Relaxed structures: Ag5Cu4

Films of Ag5Cu4 with (010) faces were cut to different thicknesses. Each has the bulk's composition, and bare surfaces. The in-plane lattice was held at the bulk's, and all atoms relaxed.

Ag5Cu4 (Fmm2), relaxed in PBEsol:
{"group": "Fmm2", "cell": {"a": 3.885, "b": 11.752, "c": 11.333}, "sites": [["Ag", "4a", 0, 0, 0.3335], ["Ag", "8c", 0, 0.163, 0.1545], ["Ag", "8c", 0, 0.1659, 0.8379], ["Cu", "4a", 0, 0, 0.6514], ["Cu", "4a", 0, 0, 0], ["Cu", "8c", 0, 0.1619, 0.499]]}

The (010) surface of Ag5Cu4 (Fmm2), 5.9 Å film, relaxed in r2SCAN:
9
Lattice="6.0511 0.0041 0 -1.2701 3.705 0 0 0 16.8998" pbc="T T F"
Ag 1.094 2.445 6.45
Ag 3.772 1.293 6.464
Cu 0.001 0 6.833
Ag 1.919 0.658 8.45
Cu 5.407 1.854 8.45
Cu 3.046 3.114 8.45
Cu 0.001 0 10.066
Ag 3.772 1.293 10.436
Ag 1.094 2.445 10.45

The (010) surface of Ag5Cu4 (Fmm2), 5.9 Å film, relaxed in PBEsol:
9
Lattice="5.9901 0.0002 0 -1.2597 3.6746 0 0 0 16.8998" pbc="T T F"
Ag 3.725 1.277 6.486
Ag 1.092 2.428 6.469
Cu 0.003 0.001 6.817
Ag 1.887 0.647 8.45
Cu 5.359 1.837 8.45
Cu 3.01 3.085 8.45
Cu 0.003 0.001 10.083
Ag 3.725 1.277 10.414
Ag 1.092 2.428 10.431

The (010) surface of Ag5Cu4 (Fmm2), 11.8 Å film, relaxed in r2SCAN:
18
Lattice="6.0511 0.0041 0 -1.2701 3.705 0 0 0 22.776" pbc="T T F"
Ag 3.757 1.288 6.447
Ag 1.094 2.445 6.411
Cu 4.771 3.706 6.763
Ag 1.87 0.641 8.409
Cu 5.412 1.855 8.415
Cu 3.096 3.132 8.441
Cu 0.018 0.006 10.289
Ag 3.763 1.29 10.373
Ag 1.107 2.45 10.394
Ag 1.742 0.597 12.382
Ag 3.128 3.142 12.403
Cu -0.617 1.859 12.487
Cu 3.731 1.279 14.335
Ag 1.235 2.494 14.367
Cu 4.777 3.708 14.361
Cu 5.406 1.853 16.013
Ag 3.122 3.141 16.33
Ag 1.729 0.593 16.365

The (010) surface of Ag5Cu4 (Fmm2), 11.8 Å film, relaxed in PBEsol:
18
Lattice="5.9901 0.0002 0 -1.2597 3.6746 0 0 0 22.776" pbc="T T F"
Ag 3.712 1.273 6.499
Ag 1.093 2.428 6.465
Cu 4.723 3.672 6.778
Ag 1.842 0.631 8.439
Cu -0.628 1.838 8.444
Cu 3.052 3.1 8.462
Cu 0.02 0.007 10.317
Ag 3.718 1.275 10.381
Ag 1.104 2.432 10.403
Ag 1.734 0.594 12.373
Ag 3.089 3.112 12.395
Cu -0.61 1.844 12.459
Cu 0.001 0 14.332
Cu 3.682 1.262 14.314
Ag 1.212 2.469 14.337
Cu 5.353 1.835 15.998
Ag 1.723 0.591 16.311
Ag 3.082 3.11 16.277

The (010) surface of Ag5Cu4 (Fmm2), 17.6 Å film, relaxed in r2SCAN:
27
Lattice="6.0511 0.0041 0 -1.2701 3.705 0 0 0 28.6523" pbc="T T F"
Ag 3.75 1.286 6.431
Ag 1.095 2.445 6.394
Cu 4.767 3.704 6.739
Ag 1.861 0.638 8.388
Cu 5.408 1.854 8.39
Cu 3.095 3.131 8.416
Cu 0.014 0.005 10.278
Ag 3.758 1.288 10.348
Ag 1.109 2.45 10.366
Ag 1.75 0.6 12.353
Cu -0.62 1.858 12.416
Ag 3.119 3.139 12.394
Cu 0.004 0.002 14.326
Cu 3.8 1.303 14.326
Ag 1.178 2.474 14.326
Cu -0.62 1.858 16.236
Ag 1.75 0.6 16.299
Ag 3.119 3.139 16.258
Ag 3.758 1.288 18.304
Ag 1.109 2.45 18.287
Cu 0.014 0.005 18.374
Cu 3.095 3.131 20.236
Ag 1.861 0.638 20.265
Cu 5.408 1.854 20.262
Cu 4.767 3.704 21.913
Ag 3.75 1.286 22.222
Ag 1.095 2.445 22.258

The (010) surface of Ag5Cu4 (Fmm2), 17.6 Å film, relaxed in PBEsol:
27
Lattice="5.9901 0.0002 0 -1.2597 3.6746 0 0 0 28.6523" pbc="T T F"
Ag 3.706 1.27 6.5
Ag 1.093 2.428 6.466
Cu 4.72 3.671 6.775
Ag 1.835 0.629 8.438
Cu 5.358 1.837 8.44
Cu 3.05 3.099 8.458
Cu 0.016 0.006 10.324
Ag 3.714 1.273 10.379
Ag 1.104 2.432 10.399
Ag 1.741 0.597 12.371
Cu -0.611 1.844 12.424
Ag 3.082 3.11 12.407
Cu 0.008 0.003 14.326
Cu 3.74 1.282 14.326
Ag 1.165 2.452 14.326
Cu -0.611 1.844 16.228
Ag 3.082 3.11 16.245
Ag 1.741 0.597 16.281
Cu 0.016 0.006 18.328
Ag 3.714 1.273 18.274
Ag 1.104 2.432 18.253
Ag 1.835 0.629 20.214
Cu 5.358 1.837 20.212
Cu 3.05 3.099 20.194
Cu 4.72 3.671 21.877
Ag 3.706 1.27 22.152
Ag 1.093 2.428 22.187
